Relaxed structures: Fe3Pt2Ni3

In Fe3Pt2Ni3, every Fe atom was replaced by Mn, Co or Ru. Each began in the structure of Fe3Pt2Ni3, and the atoms and the lattice relaxed within its symmetry.

Ru3Pt2Ni3 (P4mm), held on the lattice of Fe3Pt2Ni3, relaxed in PBEsol (Quantum ESPRESSO):
{"group": "P4mm", "cell": {"a": 3.621, "c": 7.354}, "sites": [["Ni", "1b", 0.5, 0.5, 0.9937], ["Ni", "2c", 0, 0.5, 0.7519], ["Pt", "1a", 0, 0, 0.5088], ["Pt", "1a", 0, 0, 0.9909], ["Ru", "1b", 0.5, 0.5, 0.5029], ["Ru", "2c", 0, 0.5, 0.2499]]}
